Relaxed structures: SiO2

The amount of Be in SiO2 was varied, by putting it in place of one Si atom (site 2 of 2) in cells of 48 and 24 atoms. In each cell the atoms and the lattice relaxed.

Be substituting for Si (site 2 of 2) in SiO2 (P212121), 6.25% Be, spin-polarized, relaxed in r2SCAN:
48
Lattice="-6.9497 -0.0072 -7.1645 6.9507 0.0064 -7.1654 6.9434 -6.959 -0.0008" pbc="T T T"
Si 5.209 -5.222 -12.875
O 6.359 -5.882 -11.97
O 4.057 -4.552 -11.98
Si 1.737 -1.736 -11.989
O 2.183 -2.971 -11.049
O 1.29 -0.506 -11.044
Si 6.997 -6.508 -10.636
Si 3.419 -3.929 -10.643
O 4.546 -3.13 -9.812
O -1.072 -0.351 -9.807
O 7.531 -5.308 -9.705
O 2.884 -5.132 -9.715
Si -1.656 -1.748 -9.266
Si 5.131 -1.734 -9.271
O -0.447 -2.702 -8.779
O 3.922 -0.783 -8.775
Si 1.756 -5.572 -8.654
Si 8.662 -4.87 -8.645
O 6.157 -1.974 -8.051
O -2.674 -1.509 -8.04
O 2.323 -6.732 -7.7
O 9.087 -6.128 -7.732
O 1.334 -4.315 -7.737
O 8.094 -3.715 -7.685
Si 0.117 -3.318 -7.396
Si 3.357 -0.17 -7.391
Si 6.849 -2.967 -6.991
Si -3.376 -0.509 -6.992
O 11.503 -6.36 -6.639
O -1.084 -4.092 -6.648
O 4.67 -6.402 -6.506
O 5.739 -4.021 -6.498
O 0.626 -2.12 -6.422
O 2.845 -1.37 -6.421
O 7.413 -2.127 -5.736
O -3.94 -1.34 -5.732
Si 5.206 -5.215 -5.571
Be 1.735 -1.743 -5.347
O 6.423 -5.749 -4.651
O 3.991 -4.689 -4.643
O 2.099 -2.905 -4.332
O 1.368 -0.577 -4.338
Si 7.007 -6.866 -3.642
Si 3.405 -3.572 -3.635
O 4.527 -2.458 -3.328
O -1.061 -1.018 -3.333
O 7.404 -6.13 -2.26
O 3.009 -4.307 -2.251

Be substituting for Si (site 2 of 2) in SiO2 (P212121), 6.25% Be, spin-polarized, relaxed in PBEsol:
48
Lattice="-7.0419 0.0006 -7.2275 7.0447 0 -7.2303 7.0437 -7.0542 -0.001" pbc="T T T"
Si 5.28 -5.295 -12.954
Si 1.762 -1.764 -12.165
O 6.399 -6.022 -12.055
O 4.145 -4.582 -12.061
O 2.224 -2.992 -11.214
O 1.296 -0.537 -11.214
Si 3.455 -3.94 -10.752
Si 7.111 -6.644 -10.748
O 7.682 -5.425 -9.853
O 4.556 -3.128 -9.887
O -1.015 -0.399 -9.857
O 2.89 -5.145 -9.835
Si -1.631 -1.786 -9.303
Si 5.163 -1.744 -9.32
Si 1.785 -5.64 -8.763
Si 8.785 -4.941 -8.774
O -0.437 -2.759 -8.793
O 3.962 -0.783 -8.805
O 6.193 -2.032 -8.106
O -2.661 -1.499 -8.089
O 2.409 -6.811 -7.846
O 9.224 -6.176 -7.822
O 1.342 -4.417 -7.799
O 8.16 -3.78 -7.844
Si 0.141 -3.402 -7.419
Si 3.385 -0.13 -7.435
Si 6.936 -3.045 -7.089
Si -3.411 -0.483 -7.08
O 11.637 -6.404 -6.689
O -1.067 -4.173 -6.66
O 5.851 -4.114 -6.552
O 4.711 -6.462 -6.546
O 0.672 -2.231 -6.428
O 2.858 -1.293 -6.433
O 7.536 -2.197 -5.849
O -4.011 -1.33 -5.839
Si 5.282 -5.286 -5.606
Be 1.765 -1.757 -5.371
O 6.481 -5.844 -4.667
O 4.085 -4.722 -4.668
O 2.22 -2.905 -4.381
O 1.307 -0.602 -4.389
Si 7.078 -6.973 -3.663
Si 3.492 -3.597 -3.659
O 4.645 -2.515 -3.304
O -1.117 -1.004 -3.311
O 7.516 -6.228 -2.287
O 3.052 -4.346 -2.286

Be substituting for Si (site 2 of 2) in SiO2 (P212121), 12.5% Be, spin-polarized, relaxed in r2SCAN:
24
Lattice="-6.7277 0.0196 0.0006 0.0008 0.0056 -7.2692 0.0198 -6.9618 0.0053" pbc="T T T"
O -2.214 -6.42 -6.747
O -1.134 -4.004 -6.732
O -6.144 -2.092 -6.083
O -3.965 -1.337 -6.091
Si -1.672 -5.219 -5.81
Be -5.046 -1.719 -4.983
O -0.446 -5.733 -4.895
O -2.898 -4.718 -4.885
O -4.649 -2.945 -4.065
O -5.431 -0.504 -4.047
Si -6.689 -6.567 -3.612
Si -3.364 -3.828 -3.62
O -2.118 -2.928 -3.148
O -1.218 -0.511 -3.098
O -6.29 -5.544 -2.425
O -3.748 -4.81 -2.394
Si -1.669 -1.738 -2.163
Si -5.025 -5.197 -1.489
O -0.431 -2.205 -1.249
O -2.912 -1.307 -1.237
O -4.655 -6.461 -0.564
O -5.405 -3.975 -0.513
Si -6.64 -3.077 -0.012
Si -3.45 -0.387 -0.03

Be substituting for Si (site 2 of 2) in SiO2 (P212121), 12.5% Be, spin-polarized, relaxed in PBEsol (doubtful: it relaxed to a cell whose proportions differ from the given one's by over 8%):
24
Lattice="-6.8899 0.0299 -0.0002 0 0.0023 -7.3285 0.0305 -7.0817 0.0022" pbc="T T T"
O -2.289 -6.487 -6.765
O -1.123 -4.116 -6.755
O -6.253 -2.21 -6.152
O -4.09 -1.273 -6.158
Si -1.704 -5.307 -5.815
Be -5.165 -1.748 -5.068
O -0.496 -5.878 -4.905
O -2.907 -4.748 -4.892
O -4.689 -2.952 -4.165
O -5.628 -0.549 -4.151
Si -6.842 -6.729 -3.654
Si -3.439 -3.837 -3.656
O -2.201 -2.95 -3.11
O -1.214 -0.551 -3.075
O -6.398 -5.7 -2.478
O -3.873 -4.835 -2.449
Si -1.71 -1.764 -2.133
Si -5.141 -5.282 -1.553
O -0.484 -2.282 -1.216
O -2.94 -1.269 -1.207
O -4.702 -6.525 -0.615
O -5.589 -4.071 -0.58
Si -6.803 -3.173 -0.014
Si -3.524 -0.331 -0.025
